Relaxed structures: PtS2

In PtS2, every Pt atom was replaced by V, Zr or Hf. Each began in the structure of PtS2, and the atoms and the lattice relaxed within its symmetry.

VS2 (P-3m1), held on the lattice of PtS2, spin-polarized, relaxed in PBE+D3(BJ) (GPAW):
{"group": "P-3m1", "cell": {"a": 3.585, "c": 4.643}, "sites": [["S", "2d", "1/3", "2/3", 0.2641], ["V", "1a", 0, 0, 0]]}
